Relaxed structures: MgScAu2

Films of MgScAu2 with (110) faces were cut to different thicknesses. Each has the bulk's composition, and bare surfaces. The in-plane lattice was held at the bulk's, and all atoms relaxed.

The (110) surface of MgScAu2 (Fm-3m), 7.0 Å film, relaxed in r2SCAN:
12
Lattice="4.7005 0 0 0 6.6476 0 0 0 17.6699" pbc="T T F"
Mg 2.35 0 6.473
Au 0 1.688 6.613
Sc 2.35 3.324 6.556
Au 0 4.96 6.613
Sc 0 0 8.835
Au 2.35 1.672 8.835
Mg 0 3.324 8.835
Au 2.35 4.976 8.835
Au 0 1.688 11.057
Sc 2.35 3.324 11.114
Au 0 4.96 11.057
Mg 2.35 0 11.197

The (110) surface of MgScAu2 (Fm-3m), 7.0 Å film, relaxed in PBEsol:
12
Lattice="4.6698 0 0 0 6.6041 0 0 0 17.6699" pbc="T T F"
Mg 2.335 0 6.472
Au 0 1.68 6.631
Sc 2.335 3.302 6.568
Au 0 4.924 6.631
Sc 0 0 8.835
Au 2.335 1.655 8.835
Mg 0 3.302 8.835
Au 2.335 4.949 8.835
Au 0 1.68 11.039
Au 0 4.924 11.039
Sc 2.335 3.302 11.102
Mg 2.335 0 11.198

The (110) surface of MgScAu2 (Fm-3m), 9.3 Å film, relaxed in r2SCAN:
16
Lattice="4.7005 0 0 0 6.6476 0 0 0 20.0048" pbc="T T F"
Mg 2.35 0 6.484
Sc 2.35 3.324 6.511
Au 0 1.706 6.601
Au 0 4.941 6.601
Sc 0 0 8.813
Au 2.35 1.692 8.823
Au 2.35 4.955 8.823
Mg 0 3.324 8.882
Mg 2.35 0 11.123
Au 0 1.631 11.182
Sc 2.35 3.324 11.192
Au 0 5.016 11.182
Au 2.35 1.618 13.404
Au 2.35 5.03 13.404
Sc 0 0 13.494
Mg 0 3.324 13.52

The (110) surface of MgScAu2 (Fm-3m), 9.3 Å film, relaxed in PBEsol:
16
Lattice="4.6698 0 0 0 6.6041 0 0 0 20.0048" pbc="T T F"
Mg 2.335 0 6.484
Sc 2.335 3.302 6.515
Au 0 1.701 6.64
Au 0 4.903 6.64
Sc 0 0 8.83
Au 2.335 1.68 8.811
Au 2.335 4.924 8.811
Mg 0 3.302 8.904
Mg 2.335 0 11.101
Au 0 1.622 11.194
Sc 2.335 3.302 11.174
Au 0 4.982 11.194
Au 2.335 1.601 13.365
Au 2.335 5.004 13.365
Sc 0 0 13.49
Mg 0 3.302 13.52

The (110) surface of MgScAu2 (Fm-3m), 11.7 Å film, relaxed in r2SCAN:
20
Lattice="4.7005 0 0 0 6.6476 0 0 0 22.3397" pbc="T T F"
Mg 2.35 0 6.44
Sc 2.35 3.324 6.507
Au 0 1.71 6.581
Au 0 4.938 6.581
Sc 0 0 8.79
Au 2.35 1.672 8.806
Au 2.35 4.975 8.806
Mg 0 3.324 8.867
Mg 2.35 0 11.17
Au 0 1.644 11.17
Sc 2.35 3.324 11.17
Au 0 5.003 11.17
Au 2.35 1.672 13.533
Mg 0 3.324 13.473
Au 2.35 4.975 13.533
Sc 0 0 13.55
Au 0 1.71 15.759
Sc 2.35 3.324 15.833
Au 0 4.938 15.759
Mg 2.35 0 15.9

The (110) surface of MgScAu2 (Fm-3m), 11.7 Å film, relaxed in PBEsol:
20
Lattice="4.6698 0 0 0 6.6041 0 0 0 22.3397" pbc="T T F"
Mg 2.335 0 6.453
Sc 2.335 3.302 6.53
Au 0 1.704 6.62
Au 0 4.9 6.62
Sc 0 0 8.807
Au 2.335 1.658 8.815
Au 2.335 4.946 8.815
Mg 0 3.302 8.888
Mg 2.335 0 11.17
Au 0 1.632 11.17
Sc 2.335 3.302 11.17
Au 0 4.972 11.17
Sc 0 0 13.533
Au 2.335 1.658 13.524
Mg 0 3.302 13.452
Au 2.335 4.946 13.524
Au 0 1.704 15.72
Au 0 4.9 15.72
Sc 2.335 3.302 15.81
Mg 2.335 0 15.887

The (110) surface of MgScAu2 (Fm-3m), 14.0 Å film, relaxed in r2SCAN:
24
Lattice="4.7005 0 0 0 6.6476 0 0 0 24.6747" pbc="T T F"
Mg 2.35 0 6.45
Sc 2.35 3.324 6.494
Au 0 1.706 6.59
Au 0 4.941 6.59
Sc 0 0 8.795
Au 2.35 1.681 8.792
Au 2.35 4.967 8.792
Mg 0 3.324 8.858
Sc 2.35 3.324 11.142
Mg 2.35 0 11.163
Au 0 1.636 11.164
Au 0 5.012 11.164
Sc 0 0 13.532
Au 2.35 1.688 13.511
Mg 0 3.324 13.512
Au 2.35 4.959 13.511
Mg 2.35 0 15.816
Au 0 1.643 15.882
Sc 2.35 3.324 15.879
Au 0 5.005 15.882
Au 2.35 1.617 18.084
Au 2.35 5.03 18.084
Sc 0 0 18.181
Mg 0 3.324 18.224

The (110) surface of MgScAu2 (Fm-3m), 14.0 Å film, relaxed in PBEsol:
24
Lattice="4.6698 0 0 0 6.6041 0 0 0 24.6747" pbc="T T F"
Mg 2.335 0 6.465
Sc 2.335 3.302 6.522
Au 0 1.702 6.64
Au 0 4.902 6.64
Sc 0 0 8.826
Au 2.335 1.663 8.803
Au 2.335 4.941 8.803
Mg 0 3.302 8.893
Sc 2.335 3.302 11.141
Mg 2.335 0 11.163
Au 0 1.627 11.185
Au 0 4.977 11.185
Sc 0 0 13.534
Au 2.335 1.675 13.489
Mg 0 3.302 13.511
Au 2.335 4.929 13.489
Mg 2.335 0 15.781
Sc 2.335 3.302 15.849
Au 0 1.639 15.872
Au 0 4.965 15.872
Au 2.335 1.6 18.034
Au 2.335 5.004 18.034
Sc 0 0 18.153
Mg 0 3.302 18.21
